Relaxed structures: MgV2O6

In MgV2O6, every V atom was replaced by P, Sb, Ta or Bi. Each began in the structure of MgV2O6, and the atoms and the lattice relaxed within its symmetry.

MgV2O6 (C2/m), relaxed in AM05 (Quantum ESPRESSO) (doubtful: this method may have relaxed the cell to another structure than the given one):
{"group": "C2/m", "cell": {"a": 10.057, "b": 3.481, "c": 7.002, "beta": 97.59}, "sites": [["Mg", "2a", 0, 0, 0], ["O", "4i", 0.1082, 0.5, 0.1348], ["O", "4i", 0.1226, 0, 0.7906], ["O", "4i", 0.2216, 0, 0.3951], ["V", "4i", 0.24, 0.5, 0.3099]]}

MgV2O6 (C2/m), relaxed in SCAN (VASP) (doubtful: this method may have relaxed the cell to another structure than the given one):
{"group": "C2/m", "cell": {"a": 9.681, "b": 3.467, "c": 6.954, "beta": 99.13}, "sites": [["Mg", "2a", 0, 0, 0], ["O", "4i", 0.0967, 0, 0.7656], ["O", "4i", 0.1234, 0.5, 0.1132], ["O", "4i", 0.2248, 0, 0.3914], ["V", "4i", 0.2491, 0, 0.6907]]}

MgP2O6 (C2/m), unstable to distortion according to a learned potential, relaxed in r2SCAN (VASP):
{"group": "C2/m", "cell": {"a": 9.926, "b": 3.542, "c": 5.895, "beta": 100.0}, "sites": [["Mg", "2a", 0, 0, 0], ["O", "4i", 0.1052, 0.5, 0.1701], ["O", "4i", 0.1288, 0, 0.7808], ["O", "4i", 0.2429, 0, 0.3999], ["P", "4i", 0.2446, 0.5, 0.3171]]}

MgP2O6 (C2/m), unstable to distortion according to a learned potential, relaxed in PBEsol (VASP):
{"group": "C2/m", "cell": {"a": 9.976, "b": 3.535, "c": 5.936, "beta": 100.05}, "sites": [["Mg", "2a", 0, 0, 0], ["O", "4i", 0.1044, 0.5, 0.1693], ["O", "4i", 0.1285, 0, 0.7814], ["O", "4i", 0.2426, 0, 0.3993], ["P", "4i", 0.2446, 0.5, 0.3164]]}

MgSb2O6 (C2/m), relaxed in r2SCAN (VASP):
{"group": "C2/m", "cell": {"a": 9.921, "b": 3.819, "c": 6.606, "beta": 117.83}, "sites": [["Mg", "2a", 0, 0, 0], ["O", "4i", 0.0037, 0, 0.6922], ["O", "4i", 0.1467, 0.5, 0.0879], ["O", "4i", 0.2013, 0.5, 0.5671], ["Sb", "4i", 0.1775, 0, 0.6287]]}

MgSb2O6 (C2/m), relaxed in PBEsol (VASP):
{"group": "C2/m", "cell": {"a": 9.97, "b": 3.842, "c": 6.641, "beta": 118.27}, "sites": [["Mg", "2a", 0, 0, 0], ["O", "4i", 0.0043, 0, 0.693], ["O", "4i", 0.1447, 0.5, 0.0856], ["O", "4i", 0.2031, 0.5, 0.5684], ["Sb", "4i", 0.178, 0, 0.6289]]}

MgBi2O6 (C2/m), unstable to distortion according to a learned potential, relaxed in r2SCAN (VASP):
{"group": "C2/m", "cell": {"a": 10.499, "b": 4.0, "c": 6.648, "beta": 118.19}, "sites": [["Bi", "4i", 0.1797, 0, 0.645], ["Mg", "2a", 0, 0, 0], ["O", "4i", 0.0008, 0, 0.3027], ["O", "4i", 0.1362, 0.5, 0.0616], ["O", "4i", 0.2094, 0.5, 0.5802]]}

MgBi2O6 (C2/m), unstable to distortion according to a learned potential, relaxed in PBEsol (VASP):
{"group": "C2/m", "cell": {"a": 10.536, "b": 4.022, "c": 6.69, "beta": 119.02}, "sites": [["Bi", "4i", 0.1805, 0, 0.6433], ["Mg", "2a", 0, 0, 0], ["O", "4i", 0.0014, 0, 0.6985], ["O", "4i", 0.1329, 0.5, 0.0611], ["O", "4i", 0.2145, 0.5, 0.5857]]}

MgBi2O6 (C2/m), unstable to distortion according to a learned potential, relaxed in AM05 (Quantum ESPRESSO):
{"group": "C2/m", "cell": {"a": 10.574, "b": 4.05, "c": 6.761, "beta": 119.46}, "sites": [["Bi", "4i", 0.1803, 0, 0.6385], ["Mg", "2a", 0, 0, 0], ["O", "4i", 0.0037, 0, 0.6992], ["O", "4i", 0.1333, 0.5, 0.0671], ["O", "4i", 0.2152, 0.5, 0.5863]]}

MgBi2O6 (C2/m), unstable to distortion according to a learned potential, relaxed in SCAN (VASP):
{"group": "C2/m", "cell": {"a": 10.508, "b": 4.017, "c": 6.641, "beta": 118.22}, "sites": [["Bi", "4i", 0.1802, 0, 0.6454], ["Mg", "2a", 0, 0, 0], ["O", "4i", 0.001, 0, 0.3018], ["O", "4i", 0.134, 0.5, 0.0586], ["O", "4i", 0.2112, 0.5, 0.5814]]}

MgBi2O6 (C2/m), unstable to distortion according to a learned potential, relaxed in PBEsol+U (SIESTA):
{"group": "C2/m", "cell": {"a": 10.767, "b": 4.109, "c": 6.786, "beta": 121.05}, "sites": [["Bi", "4i", 0.1832, 0, 0.6443], ["Mg", "2a", 0, 0, 0], ["O", "4i", 0.0061, 0, 0.7021], ["O", "4i", 0.1228, 0.5, 0.0509], ["O", "4i", 0.2336, 0.5, 0.61]]}

MgTa2O6 (C2/m), held on the lattice of MgV2O6, relaxed in r2SCAN (VASP):
{"group": "C2/m", "cell": {"a": 9.738, "b": 3.448, "c": 7.011, "beta": 98.13}, "sites": [["Mg", "2a", 0, 0, 0], ["O", "4i", 0.0672, 0, 0.7498], ["O", "4i", 0.1365, 0.5, 0.069], ["O", "4i", 0.2098, 0, 0.3882], ["Ta", "4i", 0.2431, 0, 0.7071]]}

MgTa2O6 (C2/m), held on the lattice of MgV2O6, relaxed in PBEsol (VASP):
{"group": "C2/m", "cell": {"a": 9.871, "b": 3.461, "c": 7.0, "beta": 98.09}, "sites": [["Mg", "2a", 0, 0, 0], ["O", "4i", 0.0704, 0, 0.7516], ["O", "4i", 0.1355, 0.5, 0.0711], ["O", "4i", 0.2095, 0, 0.3889], ["Ta", "4i", 0.2438, 0, 0.7062]]}
